Relaxed structures: LaY3O6

One point defect at a time was put into LaY3O6: O vacancy (site 2 of 2); Y vacancy (site 1 of 3); Li interstitial. The perfect cell has 30 atoms. Its lattice was held, and the atoms relaxed.

LaY3O6 (R3), relaxed in r2SCAN+D3(BJ)-ATM:
{"group": "R3", "cell": {"a": 5.888, "c": 15.101}, "sites": [["La", "3a", 0, 0, 0.63], ["O", "9b", 0.038, 0.3631, 0.4205], ["O", "9b", 0.0661, 0.6964, 0.9178], ["Y", "3a", 0, 0, 0.1417], ["Y", "3a", 0, 0, 0.3589], ["Y", "3a", 0, 0, 0.8543]]}

A neutral O vacancy (site 2 of 2) in LaY3O6 (R3), 30-atom cell, relaxed in r2SCAN:
29
Lattice="-2.9463 -5.1031 0 -2.9463 5.1031 0 0 0 -15.1583" pbc="T T T"
La -2.936 -1.709 -14.611
O -1.98 0.324 -13.913
O -4.609 1.537 -13.917
O -2.235 3.204 -13.907
Y -2.944 5.088 -12.937
Y -2.952 1.681 -12.255
O -3.805 -3.582 -11.428
O -0.929 -1.531 -11.425
O -4.137 -0.057 -11.434
Y -2.966 -1.724 -10.516
La -0.044 -0.022 -9.529
O -4.633 -1.904 -8.906
O -2.33 -0.188 -8.894
O -2.017 -3.074 -8.834
Y -2.973 1.688 -7.917
Y -3.068 -1.668 -7.247
O -1.207 1.685 -6.364
O -3.849 0.243 -6.35
Y -2.911 -5.011 -5.425
La -2.899 1.712 -4.446
O -2.204 -3.574 -3.785
O -4.893 -1.338 -3.813
O -1.609 -0.142 -3.805
Y -2.913 -1.685 -2.846
Y -5.86 0.001 -2.139
O -3.851 -3.204 -1.334
O -1.152 -1.742 -1.326
O -3.762 -0.153 -1.322
Y -2.928 1.698 -0.38

A neutral O vacancy (site 2 of 2) in LaY3O6 (R3), 30-atom cell, relaxed in PBEsol:
29
Lattice="-2.9295 -5.074 0 -2.9295 5.074 0 0 0 -15.0239" pbc="T T T"
La -2.919 -1.7 -14.49
O -1.976 0.321 -13.787
O -4.58 1.532 -13.792
O -2.22 3.181 -13.784
Y -2.928 5.058 -12.829
Y -2.937 1.67 -12.142
O -3.784 -3.571 -11.321
O -0.916 -1.518 -11.315
O -4.122 -0.053 -11.325
Y -2.95 -1.716 -10.428
La -0.046 -0.023 -9.45
O -2.013 -3.057 -8.753
O -4.606 -1.893 -8.828
O -2.319 -0.193 -8.813
Y -2.958 1.677 -7.857
Y -3.063 -1.655 -7.18
O -3.813 0.254 -6.279
O -1.213 1.679 -6.303
Y -2.892 -4.974 -5.384
La -2.879 1.7 -4.41
O -2.184 -3.558 -3.753
O -4.866 -1.33 -3.783
O -1.592 -0.14 -3.776
Y -2.894 -1.676 -2.832
Y -5.823 -0.001 -2.119
O -3.82 -3.183 -1.319
O -1.151 -1.728 -1.309
O -3.738 -0.163 -1.306
Y -2.91 1.687 -0.381

A neutral O vacancy (site 2 of 2) in LaY3O6 (R3), 30-atom cell, relaxed in r2SCAN+D3(BJ)-ATM:
29
Lattice="-2.9438 -5.0988 0 -2.9438 5.0988 0 0 0 -15.1011" pbc="T T T"
La -2.934 -1.708 -14.55
O -1.978 0.325 -13.863
O -4.604 1.534 -13.866
O -2.234 3.201 -13.856
Y -2.941 5.084 -12.891
Y -2.949 1.68 -12.204
O -3.8 -3.579 -11.386
O -0.927 -1.528 -11.382
O -4.134 -0.057 -11.392
Y -2.962 -1.722 -10.478
La -0.042 -0.02 -9.488
O -4.626 -1.901 -8.873
O -2.327 -0.186 -8.861
O -2.014 -3.068 -8.8
Y -2.968 1.689 -7.886
Y -3.061 -1.666 -7.214
O -3.845 0.244 -6.325
O -1.207 1.684 -6.34
Y -2.912 -5.011 -5.408
La -2.9 1.709 -4.423
O -2.205 -3.573 -3.772
O -4.891 -1.337 -3.801
O -1.608 -0.145 -3.794
Y -2.913 -1.685 -2.839
Y -5.856 0 -2.127
O -3.849 -3.202 -1.33
O -1.154 -1.742 -1.322
O -3.76 -0.155 -1.318
Y -2.926 1.696 -0.381

A neutral Y vacancy (site 1 of 3) in LaY3O6 (R3), 30-atom cell, spin-polarized, relaxed in r2SCAN:
29
Lattice="-2.9463 -5.1031 0 -2.9463 5.1031 0 0 0 -15.1583" pbc="T T T"
La -2.946 -1.701 -14.444
O -1.969 0.358 -13.83
O -4.598 1.526 -13.83
O -2.272 3.219 -13.83
Y 0 0 -12.854
Y -2.946 1.701 -12.149
O -3.795 -3.552 -11.382
O -0.919 -1.51 -11.382
O -4.125 -0.041 -11.382
Y -2.946 -1.701 -10.449
La 0 0 -9.437
O -1.991 -3.054 -8.865
O -4.595 -1.852 -8.865
O -2.252 -0.198 -8.865
Y -2.946 1.701 -7.943
Y -2.946 -1.701 -7.158
O -3.911 0.22 -6.479
O -1.181 1.606 -6.479
O -3.747 3.278 -6.479
Y 0 0 -5.397
La -2.946 1.701 -4.603
O -2.221 -3.425 -4.077
O -4.802 -1.467 -4.077
O -1.816 -0.211 -4.077
Y -2.946 -1.701 -2.913
O -4.007 -2.832 -1.244
O -1.437 -2.055 -1.244
O -3.395 -0.217 -1.244
Y -2.946 1.701 -0.247

A neutral Y vacancy (site 1 of 3) in LaY3O6 (R3), 30-atom cell, spin-polarized, relaxed in PBEsol:
29
Lattice="-2.9295 -5.074 0 -2.9295 5.074 0 0 0 -15.0239" pbc="T T T"
La -2.929 -1.691 -14.398
O -1.972 0.346 -13.67
O -4.573 1.535 -13.67
O -2.244 3.193 -13.67
Y 0 0 -12.729
Y -2.929 1.691 -12.029
O -3.781 -3.56 -11.23
O -0.885 -1.495 -11.23
O -4.122 -0.019 -11.23
Y -2.929 -1.691 -10.366
La 0 0 -9.341
O -1.995 -3.028 -8.775
O -4.554 -1.832 -8.775
O -2.239 -0.214 -8.775
Y -2.929 1.691 -7.891
Y -2.929 -1.691 -7.064
O -3.891 0.234 -6.44
O -1.186 1.587 -6.44
O -3.711 3.253 -6.44
Y 0 0 -5.362
La -2.929 1.691 -4.567
O -2.208 -3.383 -4.097
O -4.755 -1.47 -4.097
O -1.825 -0.221 -4.097
Y -2.929 -1.691 -2.867
O -4.039 -2.753 -1.24
O -1.455 -2.121 -1.24
O -3.294 -0.199 -1.24
Y -2.929 1.691 -0.259

A neutral Y vacancy (site 1 of 3) in LaY3O6 (R3), 30-atom cell, spin-polarized, relaxed in r2SCAN+D3(BJ)-ATM:
29
Lattice="-2.9438 -5.0988 0 -2.9438 5.0988 0 0 0 -15.1011" pbc="T T T"
La -2.944 -1.7 -14.379
O -1.968 0.36 -13.781
O -4.592 1.524 -13.781
O -2.272 3.215 -13.781
Y 0 0 -12.811
Y -2.944 1.7 -12.101
O -3.79 -3.55 -11.341
O -0.918 -1.508 -11.341
O -4.123 -0.041 -11.341
Y -2.944 -1.7 -10.413
La 0 0 -9.395
O -1.99 -3.05 -8.834
O -4.59 -1.851 -8.834
O -2.251 -0.198 -8.834
Y -2.944 1.7 -7.918
Y -2.944 -1.7 -7.127
O -3.911 0.221 -6.457
O -1.179 1.602 -6.457
O -3.741 3.276 -6.457
Y 0 0 -5.375
La -2.944 1.7 -4.583
O -2.217 -3.423 -4.059
O -4.8 -1.468 -4.059
O -1.815 -0.208 -4.059
Y -2.944 -1.7 -2.902
O -3.99 -2.844 -1.235
O -1.43 -2.034 -1.235
O -3.411 -0.221 -1.235
Y -2.944 1.7 -0.254

A neutral Li interstitial in LaY3O6 (R3), 30-atom cell, spin-polarized, relaxed in r2SCAN:
31
Lattice="-2.9463 -5.1031 0 -2.9463 5.1031 0 0 0 -15.1583" pbc="T T T"
La -2.866 -1.657 -14.516
O -1.857 0.394 -13.912
O -4.59 1.447 -13.91
O -2.27 3.302 -13.933
Y -2.942 5.077 -12.707
Y -2.926 1.69 -12.311
O -0.923 -1.568 -11.387
O -4.087 -0.013 -11.352
O -3.829 -3.562 -11.348
Y -2.952 -1.715 -10.437
La -0.006 -0.011 -9.399
O -2.018 -3.078 -8.837
O -4.612 -1.857 -8.844
O -2.242 -0.224 -8.832
Y -2.963 1.682 -7.926
Y -2.967 -1.721 -7.162
O -3.93 0.184 -6.474
O -3.789 3.239 -6.46
O -1.211 1.616 -6.441
Y -0.03 -0.031 -5.562
La -2.982 1.668 -4.523
O -1.732 -0.334 -3.957
O -2.369 -3.561 -3.903
O -4.871 -1.324 -3.942
Y -3.012 -1.755 -2.768
Y -0.097 -0.065 -2.434
O -1.22 -1.605 -1.237
O -3.999 -0.224 -1.187
O -3.545 -3.359 -1.075
Y -2.831 1.747 -0.518
Li -5.415 0.454 -0.052

A neutral Li interstitial in LaY3O6 (R3), 30-atom cell, spin-polarized, relaxed in PBEsol:
31
Lattice="-2.9295 -5.074 0 -2.9295 5.074 0 0 0 -15.0239" pbc="T T T"
La -2.849 -1.653 -14.396
O -1.846 0.39 -13.785
O -4.557 1.443 -13.782
O -2.258 3.284 -13.814
Y -2.921 5.049 -12.59
Y -2.905 1.682 -12.195
O -3.826 3.52 -11.262
O -3.803 -3.544 -11.24
O -4.066 0 -11.235
Y -2.93 -1.702 -10.346
La -2.932 5.065 -9.317
O -2.014 -3.057 -8.755
O -4.578 -1.84 -8.763
O -2.223 -0.226 -8.749
Y -2.945 1.675 -7.87
Y -2.952 -1.71 -7.091
O -3.903 0.193 -6.415
O -1.218 1.615 -6.376
O -3.768 3.207 -6.397
Y -0.034 -0.031 -5.526
La -2.97 1.659 -4.502
O -2.351 -3.545 -3.877
O -4.856 -1.32 -3.923
O -1.733 -0.325 -3.932
Y -3.005 -1.75 -2.752
Y -0.103 -0.071 -2.421
O -1.219 -1.606 -1.228
O -3.962 -0.219 -1.185
O -3.527 -3.339 -1.06
Y -2.816 1.736 -0.501
Li -5.387 0.438 -0.049

A neutral Li interstitial in LaY3O6 (R3), 30-atom cell, spin-polarized, relaxed in r2SCAN+D3(BJ)-ATM:
31
Lattice="-2.9438 -5.0988 0 -2.9438 5.0988 0 0 0 -15.1011" pbc="T T T"
La -2.865 -1.654 -14.454
O -1.854 0.396 -13.861
O -4.585 1.448 -13.856
O -2.269 3.299 -13.882
Y -2.939 5.073 -12.659
Y -2.922 1.688 -12.26
O -3.825 -3.561 -11.302
O -0.918 -1.568 -11.34
O -4.081 -0.016 -11.314
Y -2.948 -1.715 -10.399
La -2.95 5.087 -9.355
O -2.018 -3.075 -8.804
O -4.605 -1.856 -8.811
O -2.24 -0.225 -8.798
Y -2.96 1.681 -7.903
Y -2.965 -1.719 -7.128
O -3.928 0.187 -6.453
O -1.212 1.614 -6.419
O -3.784 3.236 -6.439
Y -0.031 -0.03 -5.544
La -2.981 1.667 -4.505
O -2.37 -3.558 -3.892
O -4.867 -1.323 -3.931
O -1.733 -0.335 -3.945
Y -3.012 -1.755 -2.757
Y -0.099 -0.067 -2.424
O -1.222 -1.604 -1.23
O -3.996 -0.223 -1.183
O -3.541 -3.355 -1.07
Y -2.829 1.747 -0.517
Li -5.409 0.458 -0.052
